Relaxed structures: CoAgCu5

One point defect at a time was put into CoAgCu5: Cu vacancy (site 1 of 5); Cu vacancy (site 5 of 5); Ag vacancy. The perfect cell has 35 atoms. Its lattice was held, and the atoms relaxed.

CoAgCu5 (I4mm), spin-polarized, relaxed in r2SCAN:
{"group": "I4mm", "cell": {"a": 2.598, "c": 25.44}, "sites": [["Ag", "2a", 0, 0, 0.8566], ["Co", "2a", 0, 0, 0.0057], ["Cu", "2a", 0, 0, 0.1415], ["Cu", "2a", 0, 0, 0.276], ["Cu", "2a", 0, 0, 0.4374], ["Cu", "2a", 0, 0, 0.5741], ["Cu", "2a", 0, 0, 0.7087]]}

CoAgCu5 (I4mm), spin-polarized, relaxed in PBEsol:
{"group": "I4mm", "cell": {"a": 2.592, "c": 25.02}, "sites": [["Ag", "2a", 0, 0, 0.8574], ["Co", "2a", 0, 0, 0.0053], ["Cu", "2a", 0, 0, 0.1407], ["Cu", "2a", 0, 0, 0.2769], ["Cu", "2a", 0, 0, 0.4382], ["Cu", "2a", 0, 0, 0.5726], ["Cu", "2a", 0, 0, 0.7088]]}

A neutral Cu vacancy (site 1 of 5) in CoAgCu5 (I4mm), 35-atom cell, spin-polarized, relaxed in r2SCAN:
{"group": "I4", "cell": {"a": 5.81, "c": 25.44}, "sites": [["Ag", "2a", 0, 0, 0.7416], ["Ag", "8c", 0.1002, 0.3003, 0.2432], ["Co", "2a", 0, 0, 0.595], ["Co", "8c", 0.0961, 0.293, 0.092], ["Cu", "2a", 0, 0, 0.162], ["Cu", "2a", 0, 0, 0.3244], ["Cu", "2a", 0, 0, 0.459], ["Cu", "2a", 0, 0, 0.8921], ["Cu", "8c", 0.0963, 0.2991, 0.5261], ["Cu", "8c", 0.0976, 0.2952, 0.9605], ["Cu", "8c", 0.0997, 0.2996, 0.8243], ["Cu", "8c", 0.1004, 0.3006, 0.3924], ["Cu", "8c", 0.1036, 0.3022, 0.6611]]}

A neutral Cu vacancy (site 1 of 5) in CoAgCu5 (I4mm), 35-atom cell, spin-polarized, relaxed in PBEsol:
{"group": "I4", "cell": {"a": 5.796, "c": 25.02}, "sites": [["Ag", "2a", 0, 0, 0.7413], ["Ag", "8c", 0.1006, 0.3002, 0.2424], ["Co", "2a", 0, 0, 0.5938], ["Co", "8c", 0.0979, 0.2828, 0.092], ["Cu", "2a", 0, 0, 0.1626], ["Cu", "2a", 0, 0, 0.3241], ["Cu", "2a", 0, 0, 0.4599], ["Cu", "2a", 0, 0, 0.8921], ["Cu", "8c", 0.0922, 0.3007, 0.5277], ["Cu", "8c", 0.0966, 0.3025, 0.6597], ["Cu", "8c", 0.0983, 0.2934, 0.9618], ["Cu", "8c", 0.1001, 0.3001, 0.8235], ["Cu", "8c", 0.1005, 0.3013, 0.3927]]}

A neutral Cu vacancy (site 5 of 5) in CoAgCu5 (I4mm), 35-atom cell, spin-polarized, relaxed in r2SCAN:
{"group": "I4", "cell": {"a": 5.81, "c": 25.44}, "sites": [["Ag", "2a", 0, 0, 0.9436], ["Ag", "8c", 0.0988, 0.299, 0.4414], ["Co", "2a", 0, 0, 0.7935], ["Co", "8c", 0.0965, 0.2934, 0.2964], ["Cu", "2a", 0, 0, 0.0913], ["Cu", "2a", 0, 0, 0.2263], ["Cu", "2a", 0, 0, 0.5227], ["Cu", "2a", 0, 0, 0.6596], ["Cu", "8c", 0.0957, 0.2988, 0.8623], ["Cu", "8c", 0.0997, 0.2996, 0.591], ["Cu", "8c", 0.1005, 0.3013, 0.1588], ["Cu", "8c", 0.1012, 0.3001, 0.0232], ["Cu", "8c", 0.1029, 0.3018, 0.7272]]}

A neutral Cu vacancy (site 5 of 5) in CoAgCu5 (I4mm), 35-atom cell, spin-polarized, relaxed in PBEsol:
{"group": "I4", "cell": {"a": 5.796, "c": 25.02}, "sites": [["Ag", "2a", 0, 0, 0.9427], ["Ag", "8c", 0.0991, 0.2987, 0.4404], ["Co", "2a", 0, 0, 0.7953], ["Co", "8c", 0.0978, 0.2857, 0.2967], ["Cu", "2a", 0, 0, 0.0908], ["Cu", "2a", 0, 0, 0.2267], ["Cu", "2a", 0, 0, 0.5217], ["Cu", "2a", 0, 0, 0.6601], ["Cu", "8c", 0.0932, 0.3004, 0.8615], ["Cu", "8c", 0.0978, 0.3019, 0.729], ["Cu", "8c", 0.0996, 0.3, 0.5909], ["Cu", "8c", 0.1013, 0.3006, 0.1595], ["Cu", "8c", 0.1016, 0.3006, 0.0222]]}

A neutral Ag vacancy in CoAgCu5 (I4mm), 35-atom cell, spin-polarized, relaxed in r2SCAN:
{"group": "I4", "cell": {"a": 5.81, "c": 25.44}, "sites": [["Ag", "8c", 0.1469, 0.3118, 0.2432], ["Co", "2a", 0, 0, 0.5957], ["Co", "8c", 0.1059, 0.2974, 0.0947], ["Cu", "2a", 0, 0, 0.0263], ["Cu", "2a", 0, 0, 0.165], ["Cu", "2a", 0, 0, 0.3204], ["Cu", "2a", 0, 0, 0.4589], ["Cu", "2a", 0, 0, 0.8906], ["Cu", "8c", 0.0968, 0.3045, 0.6622], ["Cu", "8c", 0.0972, 0.3026, 0.8242], ["Cu", "8c", 0.0989, 0.3005, 0.5264], ["Cu", "8c", 0.099, 0.3003, 0.9585], ["Cu", "8c", 0.1008, 0.2967, 0.3909]]}

A neutral Ag vacancy in CoAgCu5 (I4mm), 35-atom cell, spin-polarized, relaxed in PBEsol:
{"group": "I4", "cell": {"a": 5.796, "c": 25.02}, "sites": [["Ag", "8c", 0.1433, 0.3115, 0.2425], ["Co", "2a", 0, 0, 0.5951], ["Co", "8c", 0.1007, 0.2937, 0.0951], ["Cu", "2a", 0, 0, 0.0264], ["Cu", "2a", 0, 0, 0.1657], ["Cu", "2a", 0, 0, 0.3194], ["Cu", "2a", 0, 0, 0.4599], ["Cu", "2a", 0, 0, 0.8908], ["Cu", "8c", 0.0963, 0.302, 0.6614], ["Cu", "8c", 0.0971, 0.302, 0.8234], ["Cu", "8c", 0.0991, 0.3011, 0.5279], ["Cu", "8c", 0.0998, 0.301, 0.959], ["Cu", "8c", 0.1006, 0.2966, 0.3908]]}
